Relaxed structures: LaPdAuIn

Films of LaPdAuIn with (11-20) faces were cut to different thicknesses. Each has the bulk's composition, and bare surfaces. Indices refer to the conventional cell of the ordered crystal (R3m). The in-plane lattice was held at the bulk's, and all atoms relaxed.

The (11-20) surface of LaPdAuIn (R3m), 4.7 Å film, relaxed in r2SCAN (our DFT code):
8
Lattice="7.2557 -0.0772 0 -0.9879 5.3983 0 0 0 15.3598" pbc="T T F"
La 3.064 2.708 6.361
Au 0.538 5.306 6.412
Pd 4.943 5.306 6.728
In 6.68 2.621 6.972
In 2.559 5.359 8.388
Pd 1.809 2.645 8.632
Au 4.66 2.568 8.948
La 7.186 -0.029 8.998

The (11-20) surface of LaPdAuIn (R3m), 4.7 Å film, relaxed in PBEsol (our DFT code):
8
Lattice="7.1517 -0.0019 0 -0.9189 5.2934 0 0 0 15.3598" pbc="T T F"
La 3.067 2.694 6.351
Au 0.574 5.258 6.454
Pd 4.903 5.229 6.747
In 6.628 2.636 6.941
In 2.593 5.284 8.419
Pd 1.786 2.583 8.613
Au 4.609 2.61 8.906
La 7.102 0.047 9.009

The (11-20) surface of LaPdAuIn (R3m), 4.7 Å film, relaxed in optB88-vdW (SIESTA):
8
Lattice="7.2158 0.1378 0 -0.8237 5.2889 0 0 0 15.3598" pbc="T T F"
La 3.173 2.751 6.402
Au 0.759 5.285 6.359
Pd 4.951 5.348 6.663
In 6.734 2.77 6.762
In 2.715 5.346 8.598
Pd 1.754 2.635 8.697
La 7.193 0.175 8.958
Au 4.779 2.709 9.001

The (11-20) surface of LaPdAuIn (R3m), 7.1 Å film, relaxed in r2SCAN (our DFT code):
12
Lattice="7.2557 -0.0772 0 -0.9879 5.3983 0 0 0 17.7195" pbc="T T F"
La 3.221 2.893 6.32
Au 0.879 5.321 6.627
Pd 4.932 0.539 6.719
In -0.123 2.493 6.802
Pd 1.935 2.172 8.86
Au 4.922 2.367 8.86
In 2.48 4.997 8.86
La 5.99 5.155 8.86
In -0.123 2.493 10.918
Pd 4.932 0.539 11.001
Au 0.879 5.321 11.093
La 3.221 2.893 11.399

The (11-20) surface of LaPdAuIn (R3m), 7.1 Å film, relaxed in PBEsol (our DFT code):
12
Lattice="7.1517 -0.0019 0 -0.9189 5.2934 0 0 0 17.7195" pbc="T T F"
La 3.21 2.875 6.306
Au 0.923 5.281 6.642
Pd 4.869 0.57 6.721
In -0.103 2.447 6.815
Pd 1.921 2.142 8.86
Au 4.839 2.37 8.86
In 2.517 4.901 8.86
La 5.974 5.109 8.86
In -0.103 2.447 10.905
Pd 4.869 0.57 10.999
Au 0.923 5.281 11.078
La 3.21 2.875 11.414

The (11-20) surface of LaPdAuIn (R3m), 7.1 Å film, relaxed in optB88-vdW (SIESTA):
12
Lattice="7.2158 0.1378 0 -0.8237 5.2889 0 0 0 17.7195" pbc="T T F"
In -0.167 2.401 6.427
Au 1.058 5.236 6.406
La 3.256 2.849 6.492
Pd 5.08 0.484 6.645
In 3.4 0.081 8.86
Au 5.259 2.449 8.86
Pd 1.457 2.611 8.86
La 6.323 5.238 8.86
Pd 5.08 0.484 11.074
La 3.256 2.849 11.227
In -0.167 2.401 11.293
Au 1.058 5.236 11.314

The (11-20) surface of LaPdAuIn (R3m), 9.4 Å film, relaxed in r2SCAN (our DFT code):
16
Lattice="7.2557 -0.0772 0 -0.9879 5.3983 0 0 0 20.0793" pbc="T T F"
In -0.376 2.547 6.434
La 3.168 2.676 6.592
Au 1.137 5.022 6.551
Pd 5.021 0.463 6.656
Pd 1.044 2.978 8.824
La 6.253 5.309 8.777
Au 5.182 2.378 8.9
In 2.756 5.19 8.929
In -0.378 2.529 11.15
Au 1.06 5.116 11.18
Pd 5.166 0.241 11.255
La 3.119 2.648 11.302
Pd 0.9 3.201 13.423
La 0.034 0.015 13.487
Au 5.259 2.284 13.528
In 2.758 5.208 13.646

The (11-20) surface of LaPdAuIn (R3m), 9.4 Å film, relaxed in PBEsol (our DFT code):
16
Lattice="7.1517 -0.0019 0 -0.9189 5.2934 0 0 0 20.0793" pbc="T T F"
In -0.305 2.473 6.469
La 3.159 2.69 6.58
Au 1.135 4.998 6.571
Pd 4.966 0.49 6.678
Pd 1.105 2.898 8.843
La 6.21 5.258 8.788
Au 5.107 2.386 8.896
In 2.735 5.15 8.936
In -0.382 2.504 11.143
Pd 5.14 0.25 11.236
Au 1.072 5.034 11.184
La 3.093 2.612 11.292
Pd 0.931 3.138 13.401
La 0.043 0.044 13.5
Au 5.17 2.351 13.508
In 2.811 5.118 13.611
